Relaxed structures: AsVO4

In AsVO4, every V atom was replaced by Nb, Ta or Bi. Each began in the structure of AsVO4, and the atoms and the lattice relaxed within its symmetry.

AsTaO4 (Cmcm), unstable to distortion according to a learned potential, relaxed in PBE (VASP):
{"group": "Cmcm", "cell": {"a": 7.154, "b": 7.528, "c": 6.209}, "sites": [["As", "4c", 0, 0.0815, 0.75], ["O", "8f", 0, 0.2366, 0.5344], ["O", "8g", 0.1793, 0.4789, 0.25], ["Ta", "4b", 0, 0.5, 0]]}

AsNbO4 (Cmcm), held on the lattice of AsVO4, relaxed in PBE (VASP):
{"group": "Cmcm", "cell": {"a": 5.501, "b": 8.174, "c": 6.441}, "sites": [["As", "4c", 0, 0.1568, 0.75], ["Nb", "4b", 0, 0.5, 0], ["O", "8f", 0, 0.2661, 0.0138], ["O", "8g", 0.2325, 0.4921, 0.75]]}
